Crystal record: Au9ZnGa2 (P4/mmm)

Au9ZnGa2 was built from Cu9ZnGa2 (P4/mmm) by replacing Cu by Au.

How was it computed?
PBEsol: plane-wave DFT (GPAW), gave the structure
PET-OMat-S: machine-learned potential, relaxed for itself
mTASK: meta-GGA DFT (VASP), at the PBEsol geometry

Computing times, on virtual CPUs of a shared Intel Xeon server
Method | k-points | One run
PBEsol (GPAW) | 8×8×3 | 89 s on 8 CPUs
r2SCAN (VASP) | 8×8×3 | not given
mTASK (VASP) | 8×8×3 | not given
PET-OMat-S | n/a | under 1 s on 1 CPU
One run is the wall time to compute the 12-atom cell from scratch, at fixed geometry with those k-points, plus any analysis of its bands, orbitals and charges, which differs between methods.

A machine-learned potential finds that this structure, once disturbed, distorts and gains at least 20 meV per atom. Optical values are for the mean permittivity over polarisations, from direct transitions, broadened by 0.1 eV or more, and lack excitons, local fields and phonons. They have a k-mesh of their own (12×12×4), which can leave them a few per cent off. Free electrons have Gaussian fillings of 0.2 eV here, and an assumed damping of 0.1 eV. In tests on known metals, the reflectance of orange or red light was typically 5 points off, but up to 30 in coloured ones such as copper and gold. In tests on known crystals, the index and extinction at 193 nm were typically 0.1 off, and at times 0.6. mTASK is a more strongly nonlocal form of the meta-GGA TASK, made for the gaps of low-dimensional materials. The density of states is a broadened average over interpolated bands, and can be 20% or more from the value at the Fermi level itself.

Where are the atoms?
Tetragonal, P4/mmm (No. 123), with a = 4.046 Å, c = 12.275 Å
Au 1a (0, 0, 0), 2e (0, 1/2, 1/2), 2g (0, 0, 0.3316), 4i (0, 1/2, 0.1641)
Zn 1c (1/2, 1/2, 0)
Ga 2h (1/2, 1/2, 0.3323)

What does the calculation predict?
Property | Method and value
Formation energy (eV/atom) | PBEsol gives −0.100, PET-OMat-S gives −0.096
Volume per atom (Å³) | PBEsol gives 16.75, PET-OMat-S gives 17.55
Reflectance at 589 nm (%) | PBEsol gives 69.2, mTASK gives 71.2
Refractive index at 589 nm | PBEsol gives 1.48, mTASK gives 1.35
Extinction coefficient at 193 nm | PBEsol gives 1.78, mTASK gives 1.59
Density of states within 0.4 eV of E_F (states/eV per atom) | PBEsol gives 0.37, mTASK gives 0.32

It has no band gap in PBEsol. In VASP, PBEsol gives a reflectance at 589 nm of 63.5% and a refractive index at 589 nm of 1.63.

What is known of its stability?
At 0 K, PET-OMat-S finds almost no stiffness against one strain.